Co2AgPd (P2/m)

Co2AgPd was built from CoAg (R-3m; itself made from Ag by substitution) by replacing 50% of the Ag by Pd in an ordered pattern.

How was it computed?
VASP relaxed the cell in PBEsol, with PBE PAW potentials (Co, Pd, Ag), a 450 eV cutoff, Gaussian smearing of 0.1 eV. A copy was also relaxed with the machine-learned potential PET-OMat-S.

Computing times, on virtual CPUs of a shared server
Method | k-points | One run
PBEsol (VASP) | 8×13×8 | 3.3 min on 1 CPU
PET-OMat-S | n/a | under 1 s on 1 CPU
One run is the wall time to compute the 4-atom cell from scratch, at fixed geometry with those k-points, plus any analysis of its bands, orbitals and charges, which differs between methods.

The density of states is a broadened average over interpolated bands, and can be 20% or more from the value at the Fermi level itself. The Fermi velocity is from interpolated bands, which at times puts it 10 to 20% too low. The spins were started parallel, and another order may lie lower. The k-mesh alone can make changes of about 3% in the density of states, so its trend here is hardly resolved.

Where are the atoms?
The crystal is monoclinic, P2/m (No. 10), with a = 4.576 Å, b = 2.656 Å, c = 4.605 Å, β = 109.5°. Its sites are Co 1a (0, 0, 0), 1f (0, 1/2, 1/2); Pd 1e (1/2, 1/2, 0); Ag 1g (1/2, 0, 1/2).

What does the calculation predict?
Property | PBEsol | PET-OMat-S
Formation energy (eV/atom) | 0.297 | 0.277
Spin moment per atom (μB) | 0.93 | n/a
Volume per atom (Å³) | 13.19 | 13.90
Bulk modulus (GPa) | n/a | 147
Density of states at E_F (states/eV per atom) | 1.20 | n/a
Mean Fermi velocity (10⁵ m/s) | 2.8 | n/a

It has no band gap in PBEsol, and the states at the Fermi level are mainly Co d.

What is known of its stability?
At 0 K, PET-OMat-S finds it unstable, with imaginary vibration at the zone centre (down to 36i cm⁻¹). In PBEsol it is unstable against its elements.